Relaxed structures: In2GaAlN4

One point defect at a time was put into In2GaAlN4: N vacancy (next to 3 Al and 1 Ga); In-on-Ga antisite. The perfect cell has 32 atoms. Its lattice was held, and the atoms relaxed.

In2GaAlN4 (P3m1), relaxed in PBE (Quantum ESPRESSO):
{"group": "P3m1", "cell": {"a": 3.367, "c": 11.03}, "sites": [["Al", "1c", "2/3", "1/3", 0.5088], ["Ga", "1a", 0, 0, 0.736], ["In", "1a", 0, 0, 0.2625], ["In", "1c", "2/3", "1/3", 0.9899], ["N", "1a", 0, 0, 0.0663], ["N", "1a", 0, 0, 0.5574], ["N", "1c", "2/3", "1/3", 0.3382], ["N", "1c", "2/3", "1/3", 0.7908]]}

A neutral N vacancy (next to 3 Al and 1 Ga) in In2GaAlN4 (P3m1), 32-atom cell, relaxed in PBE (Quantum ESPRESSO):
{"group": "P3m1", "cell": {"a": 6.734, "c": 11.03}, "sites": [["Al", "1c", "2/3", "1/3", 0.4918], ["Al", "3d", 0.1538, 0.3076, 0.49], ["Ga", "1b", "1/3", "2/3", 0.2799], ["Ga", "3d", 0.3336, 0.1668, 0.2604], ["In", "1b", "1/3", "2/3", 0.7364], ["In", "1c", "2/3", "1/3", 0.0094], ["In", "3d", 0.1677, 0.3354, 0.0114], ["In", "3d", 0.3336, 0.1668, 0.739], ["N", "1b", "1/3", "2/3", 0.9313], ["N", "1c", "2/3", "1/3", 0.2105], ["N", "1c", "2/3", "1/3", 0.6609], ["N", "3d", 0.1671, 0.3341, 0.657], ["N", "3d", 0.168, 0.336, 0.2129], ["N", "3d", 0.3319, 0.1659, 0.9342], ["N", "3d", 0.3337, 0.1668, 0.4408]]}

A neutral In-on-Ga antisite in In2GaAlN4 (P3m1), 32-atom cell, relaxed in PBE (Quantum ESPRESSO):
{"group": "P3m1", "cell": {"a": 6.734, "c": 11.03}, "sites": [["Al", "1c", "2/3", "1/3", 0.4901], ["Al", "3d", 0.1662, 0.3323, 0.4947], ["Ga", "3d", 0.3299, 0.1649, 0.2638], ["In", "1b", "1/3", "2/3", 0.2606], ["In", "1b", "1/3", "2/3", 0.7376], ["In", "1c", "2/3", "1/3", 0.0121], ["In", "3d", 0.1651, 0.3302, 0.0066], ["In", "3d", 0.3354, 0.1677, 0.7378], ["N", "1b", "1/3", "2/3", 0.4547], ["N", "1b", "1/3", "2/3", 0.9346], ["N", "1c", "2/3", "1/3", 0.2109], ["N", "1c", "2/3", "1/3", 0.6602], ["N", "3d", 0.1565, 0.3131, 0.2035], ["N", "3d", 0.1659, 0.3318, 0.6645], ["N", "3d", 0.3324, 0.1662, 0.443], ["N", "3d", 0.3366, 0.1683, 0.9325]]}
